Relaxed structures: Au2AgZn

In Au2AgZn, every Zn atom was replaced by Al, Cu or In. Each began in the structure of Au2AgZn, and the atoms and the lattice relaxed within its symmetry.

Au2AgZn (P4/mmm), relaxed in AM05 (Quantum ESPRESSO):
{"group": "P4/mmm", "cell": {"a": 2.986, "c": 7.164}, "sites": [["Ag", "1a", 0, 0, 0], ["Au", "2h", 0.5, 0.5, 0.2713], ["Zn", "1b", 0, 0, 0.5]]}

Au2AgZn (P4/mmm), relaxed in r2SCAN-L (VASP):
{"group": "P4/mmm", "cell": {"a": 3.053, "c": 7.281}, "sites": [["Ag", "1a", 0, 0, 0], ["Au", "2h", 0.5, 0.5, 0.2726], ["Zn", "1b", 0, 0, 0.5]]}

Au2AgZn (P4/mmm), relaxed in r2SCAN+D3(BJ) (our DFT code):
{"group": "P4/mmm", "cell": {"a": 3.001, "c": 7.181}, "sites": [["Ag", "1a", 0, 0, 0], ["Au", "2h", 0.5, 0.5, 0.2726], ["Zn", "1b", 0, 0, 0.5]]}

Au2AgZn (P4/mmm), relaxed in HSE06 (our DFT code):
{"group": "P4/mmm", "cell": {"a": 3.013, "c": 7.37}, "sites": [["Ag", "1a", 0, 0, 0], ["Au", "2h", 0.5, 0.5, 0.2725], ["Zn", "1b", 0, 0, 0.5]]}

Au2AgZn (P4/mmm), relaxed in HSE12s (our DFT code):
{"group": "P4/mmm", "cell": {"a": 3.018, "c": 7.377}, "sites": [["Ag", "1a", 0, 0, 0], ["Au", "2h", 0.5, 0.5, 0.2726], ["Zn", "1b", 0, 0, 0.5]]}

Au2AgAl (P4/mmm), relaxed in r2SCAN (our DFT code):
{"group": "P4/mmm", "cell": {"a": 3.11, "c": 6.9}, "sites": [["Ag", "1a", 0, 0, 0], ["Al", "1b", 0, 0, 0.5], ["Au", "2h", 0.5, 0.5, 0.2785]]}

Au2AgAl (P4/mmm), relaxed in PBEsol (our DFT code):
{"group": "P4/mmm", "cell": {"a": 3.111, "c": 6.736}, "sites": [["Ag", "1a", 0, 0, 0], ["Al", "1b", 0, 0, 0.5], ["Au", "2h", 0.5, 0.5, 0.2758]]}

Au2AgAl (P4/mmm), relaxed in AM05 (Quantum ESPRESSO):
{"group": "P4/mmm", "cell": {"a": 3.109, "c": 6.724}, "sites": [["Ag", "1a", 0, 0, 0], ["Al", "1b", 0, 0, 0.5], ["Au", "2h", 0.5, 0.5, 0.2755]]}

Au2AgAl (P4/mmm), relaxed in r2SCAN+D3(BJ) (our DFT code):
{"group": "P4/mmm", "cell": {"a": 3.089, "c": 6.853}, "sites": [["Ag", "1a", 0, 0, 0], ["Al", "1b", 0, 0, 0.5], ["Au", "2h", 0.5, 0.5, 0.2777]]}

Au2AgAl (P4/mmm), relaxed in HSE06 (our DFT code):
{"group": "P4/mmm", "cell": {"a": 3.131, "c": 6.841}, "sites": [["Ag", "1a", 0, 0, 0], ["Al", "1b", 0, 0, 0.5], ["Au", "2h", 0.5, 0.5, 0.2798]]}

Au2AgAl (P4/mmm), relaxed in HSE12s (our DFT code):
{"group": "P4/mmm", "cell": {"a": 3.123, "c": 6.889}, "sites": [["Ag", "1a", 0, 0, 0], ["Al", "1b", 0, 0, 0.5], ["Au", "2h", 0.5, 0.5, 0.2802]]}

Au2AgCu (P4/mmm), relaxed in r2SCAN (our DFT code):
{"group": "P4/mmm", "cell": {"a": 2.924, "c": 7.459}, "sites": [["Ag", "1a", 0, 0, 0], ["Au", "2h", 0.5, 0.5, 0.2743], ["Cu", "1b", 0, 0, 0.5]]}

Au2AgCu (P4/mmm), relaxed in PBEsol (our DFT code):
{"group": "P4/mmm", "cell": {"a": 2.884, "c": 7.445}, "sites": [["Ag", "1a", 0, 0, 0], ["Au", "2h", 0.5, 0.5, 0.2726], ["Cu", "1b", 0, 0, 0.5]]}

Au2AgCu (P4/mmm), relaxed in AM05 (Quantum ESPRESSO):
{"group": "P4/mmm", "cell": {"a": 2.879, "c": 7.437}, "sites": [["Ag", "1a", 0, 0, 0], ["Au", "2h", 0.5, 0.5, 0.2726], ["Cu", "1b", 0, 0, 0.5]]}

Au2AgCu (P4/mmm), relaxed in r2SCAN-L (VASP):
{"group": "P4/mmm", "cell": {"a": 2.955, "c": 7.507}, "sites": [["Ag", "1a", 0, 0, 0], ["Au", "2h", 0.5, 0.5, 0.274], ["Cu", "1b", 0, 0, 0.5]]}

Au2AgCu (P4/mmm), relaxed in r2SCAN+D3(BJ) (our DFT code):
{"group": "P4/mmm", "cell": {"a": 2.906, "c": 7.397}, "sites": [["Ag", "1a", 0, 0, 0], ["Au", "2h", 0.5, 0.5, 0.2738], ["Cu", "1b", 0, 0, 0.5]]}

Au2AgCu (P4/mmm), relaxed in HSE06 (our DFT code):
{"group": "P4/mmm", "cell": {"a": 2.945, "c": 7.462}, "sites": [["Ag", "1a", 0, 0, 0], ["Au", "2h", 0.5, 0.5, 0.2729], ["Cu", "1b", 0, 0, 0.5]]}

Au2AgCu (P4/mmm), relaxed in HSE12s (our DFT code):
{"group": "P4/mmm", "cell": {"a": 2.957, "c": 7.445}, "sites": [["Ag", "1a", 0, 0, 0], ["Au", "2h", 0.5, 0.5, 0.2727], ["Cu", "1b", 0, 0, 0.5]]}

Au2AgIn (P4/mmm), relaxed in PBEsol (our DFT code):
{"group": "P4/mmm", "cell": {"a": 3.566, "c": 5.73}, "sites": [["Ag", "1a", 0, 0, 0], ["Au", "2h", 0.5, 0.5, 0.2458], ["In", "1b", 0, 0, 0.5]]}

Au2AgIn (P4/mmm), relaxed in AM05 (Quantum ESPRESSO):
{"group": "P4/mmm", "cell": {"a": 3.557, "c": 5.734}, "sites": [["Ag", "1a", 0, 0, 0], ["Au", "2h", 0.5, 0.5, 0.2461], ["In", "1b", 0, 0, 0.5]]}

Au2AgIn (P4/mmm), relaxed in r2SCAN+D3(BJ) (our DFT code):
{"group": "P4/mmm", "cell": {"a": 3.581, "c": 5.742}, "sites": [["Ag", "1a", 0, 0, 0], ["Au", "2h", 0.5, 0.5, 0.2468], ["In", "1b", 0, 0, 0.5]]}

Au2AgIn (P4/mmm), relaxed in HSE06 (our DFT code):
{"group": "P4/mmm", "cell": {"a": 3.579, "c": 5.881}, "sites": [["Ag", "1a", 0, 0, 0], ["Au", "2h", 0.5, 0.5, 0.2467], ["In", "1b", 0, 0, 0.5]]}

Au2AgIn (P4/mmm), relaxed in HSE12s (our DFT code):
{"group": "P4/mmm", "cell": {"a": 3.578, "c": 5.896}, "sites": [["Ag", "1a", 0, 0, 0], ["Au", "2h", 0.5, 0.5, 0.2469], ["In", "1b", 0, 0, 0.5]]}

Au2AgAl (P4/mmm), held on the lattice of Au2AgZn, relaxed in r2SCAN (our DFT code):
{"group": "P4/mmm", "cell": {"a": 3.022, "c": 7.231}, "sites": [["Ag", "1a", 0, 0, 0], ["Al", "1b", 0, 0, 0.5], ["Au", "2h", 0.5, 0.5, 0.2773]]}

Au2AgAl (P4/mmm), held on the lattice of Au2AgZn, relaxed in PBEsol (our DFT code):
{"group": "P4/mmm", "cell": {"a": 2.993, "c": 7.169}, "sites": [["Ag", "1a", 0, 0, 0], ["Al", "1b", 0, 0, 0.5], ["Au", "2h", 0.5, 0.5, 0.2746]]}

Au2AgAl (P4/mmm), held on the lattice of Au2AgZn, relaxed in AM05 (Quantum ESPRESSO):
{"group": "P4/mmm", "cell": {"a": 2.986, "c": 7.164}, "sites": [["Ag", "1a", 0, 0, 0], ["Al", "1b", 0, 0, 0.5], ["Au", "2h", 0.5, 0.5, 0.2741]]}

Au2AgAl (P4/mmm), held on the lattice of Au2AgZn, relaxed in r2SCAN+D3(BJ) (our DFT code):
{"group": "P4/mmm", "cell": {"a": 3.002, "c": 7.179}, "sites": [["Ag", "1a", 0, 0, 0], ["Al", "1b", 0, 0, 0.5], ["Au", "2h", 0.5, 0.5, 0.2765]]}

Au2AgAl (P4/mmm), held on the lattice of Au2AgZn, relaxed in HSE06 (our DFT code):
{"group": "P4/mmm", "cell": {"a": 3.013, "c": 7.367}, "sites": [["Ag", "1a", 0, 0, 0], ["Al", "1b", 0, 0, 0.5], ["Au", "2h", 0.5, 0.5, 0.2785]]}

Au2AgAl (P4/mmm), held on the lattice of Au2AgZn, relaxed in HSE12s (our DFT code):
{"group": "P4/mmm", "cell": {"a": 3.019, "c": 7.375}, "sites": [["Ag", "1a", 0, 0, 0], ["Al", "1b", 0, 0, 0.5], ["Au", "2h", 0.5, 0.5, 0.2787]]}
